Relaxed structures: CuTe

One point defect at a time was put into CuTe: Cu vacancy; O interstitial. The perfect cell has 32 atoms. Its lattice was held, and the atoms relaxed.

CuTe (Pmmn), relaxed in PBE+D3(BJ) (VASP):
{"group": "Pmmn", "origin": 2, "cell": {"a": 3.14, "b": 3.992, "c": 6.802}, "sites": [["Cu", "2b", 0.25, 0.75, 0.4561], ["Te", "2a", 0.25, 0.25, 0.2134]]}

A neutral Cu vacancy in CuTe (Pmmn), 32-atom cell, relaxed in PBE+D3(BJ) (VASP):
{"group": "Fmm2", "cell": {"a": 12.559, "b": 15.968, "c": 13.604}, "sites": [["Cu", "4a", 0, 0, 0.1484], ["Cu", "8b", 0.25, 0.25, 0.1455], ["Cu", "8c", 0, 0.2487, 0.6516], ["Cu", "8d", 0.2484, 0, 0.6438], ["Cu", "16e", 0.117, 0.1239, 0.6037], ["Cu", "16e", 0.1217, 0.1253, 0.1036], ["Te", "8c", 0, 0.1151, 0.7649], ["Te", "8c", 0, 0.1258, 0.2699], ["Te", "8d", 0.1216, 0, 0.484], ["Te", "8d", 0.1268, 0, 0.9824], ["Te", "16e", 0.1252, 0.2498, 0.4821], ["Te", "16e", 0.2477, 0.1243, 0.7657]]}

A neutral O interstitial in CuTe (Pmmn), 32-atom cell, relaxed in PBE+D3(BJ) (VASP):
{"group": "Fmm2", "cell": {"a": 12.559, "b": 15.968, "c": 13.604}, "sites": [["Cu", "4a", 0, 0, 0.1524], ["Cu", "4a", 0, 0, 0.656], ["Cu", "8b", 0.25, 0.25, 0.1519], ["Cu", "8c", 0, 0.2469, 0.1478], ["Cu", "8d", 0.2298, 0, 0.6632], ["Cu", "16e", 0.125, 0.1272, 0.6063], ["Cu", "16e", 0.1294, 0.1218, 0.1106], ["O", "4a", 0, 0, 0.9147], ["Te", "8c", 0, 0.1241, 0.2725], ["Te", "8c", 0, 0.1301, 0.7696], ["Te", "8d", 0.1194, 0, 0.4882], ["Te", "8d", 0.1404, 0, 0.989], ["Te", "16e", 0.1255, 0.2467, 0.9863], ["Te", "16e", 0.2497, 0.127, 0.7767]]}
